Relaxed structures: Pb5S3Se2

Films of Pb5S3Se2 with (100) faces were cut to different thicknesses. Each has the bulk's composition, and bare surfaces. Indices refer to the conventional cell of the ordered crystal (Imm2). On the cubic axes of the simpler crystal in which S and Se aren't told apart, (100) is of the type {110}. The in-plane lattice was held at the bulk's, and all atoms relaxed.

Pb5S3Se2 (Imm2), relaxed in PBE (VASP):
{"group": "Imm2", "cell": {"a": 4.303, "b": 21.54, "c": 6.112}, "sites": [["Pb", "2a", 0, 0, 0.0305], ["Pb", "4d", 0, 0.1957, 0.024], ["Pb", "4d", 0, 0.403, 0.0319], ["S", "2a", 0, 0, 0.5151], ["S", "4d", 0, 0.4022, 0.5133], ["Se", "4d", 0, 0.2, 0.519]]}

The (100) surface of Pb5S3Se2 (Imm2), 4.3 Å film, relaxed in PBE (VASP):
20
Lattice="6.1114 0 0 0 21.5369 0 0 0 15.15" pbc="T T F"
Pb 2.44 0 6.559
Pb 2.589 4.254 6.563
Pb 2.451 8.657 6.574
Pb 2.451 12.88 6.574
Pb 2.589 17.283 6.563
Se 5.697 4.308 6.76
Se 5.697 17.228 6.76
S 5.721 0 6.865
S 5.723 8.651 6.881
S 5.723 12.886 6.881
S 2.667 2.118 8.268
S 2.666 10.768 8.285
S 2.667 19.419 8.268
Se 2.642 6.46 8.39
Se 2.642 15.077 8.39
Pb 5.506 2.112 8.576
Pb 5.644 6.515 8.587
Pb 5.496 10.768 8.591
Pb 5.644 15.022 8.587
Pb 5.506 19.425 8.576

The (100) surface of Pb5S3Se2 (Imm2), 6.4 Å film, relaxed in PBE (VASP):
30
Lattice="6.1114 0 0 0 21.5369 0 0 0 17.2999" pbc="T T F"
Se 5.866 4.317 6.496
Se 5.866 17.22 6.496
Pb 2.267 0 6.634
Pb 2.403 4.21 6.638
Pb 2.309 8.697 6.606
Pb 2.309 12.839 6.606
Pb 2.403 17.327 6.638
S 5.842 0 6.683
S 5.896 8.629 6.666
S 5.896 12.908 6.666
S 2.55 2.084 8.65
Pb 5.572 2.12 8.65
Se 2.673 6.474 8.65
Pb 5.697 6.503 8.65
S 2.56 10.768 8.65
Pb 5.583 10.768 8.65
Pb 5.697 15.034 8.65
Se 2.673 15.063 8.65
Pb 5.572 19.417 8.65
S 2.55 19.453 8.65
S 5.842 0 10.617
S 5.896 8.629 10.634
S 5.896 12.908 10.634
Pb 2.267 0 10.666
Pb 2.403 4.21 10.662
Pb 2.309 8.697 10.694
Pb 2.309 12.839 10.694
Pb 2.403 17.327 10.662
Se 5.866 4.317 10.804
Se 5.866 17.22 10.804

The (100) surface of Pb5S3Se2 (Imm2), 8.6 Å film, relaxed in PBE (VASP):
40
Lattice="6.1114 0 0 0 21.5369 0 0 0 19.4499" pbc="T T F"
Pb 2.409 0 6.523
Pb 2.551 4.22 6.479
Pb 2.381 8.68 6.479
Pb 2.381 12.857 6.479
Pb 2.551 17.317 6.479
Se 5.698 4.301 6.555
Se 5.698 17.236 6.555
S 5.748 0 6.7
S 5.743 8.66 6.705
S 5.743 12.877 6.705
S 2.641 2.127 8.27
Se 2.641 6.45 8.298
S 2.636 10.768 8.26
Se 2.641 15.087 8.298
S 2.641 19.41 8.27
Pb 5.647 6.499 8.443
Pb 5.647 15.038 8.443
Pb 5.598 2.128 8.45
Pb 5.569 10.768 8.478
Pb 5.598 19.409 8.45
Pb 2.513 0 10.972
Pb 2.591 4.269 11.007
Pb 2.542 8.641 10.999
Pb 2.542 12.896 10.999
Pb 2.591 17.268 11.007
S 5.692 0 11.19
Se 5.697 4.318 11.152
S 5.697 8.641 11.18
S 5.697 12.896 11.18
Se 5.697 17.219 11.152
S 2.687 2.108 12.745
S 2.693 10.768 12.75
S 2.687 19.429 12.745
Se 2.643 6.468 12.895
Pb 5.464 10.768 12.927
Se 2.643 15.069 12.895
Pb 5.437 2.088 12.97
Pb 5.606 6.549 12.971
Pb 5.606 14.988 12.971
Pb 5.437 19.449 12.97
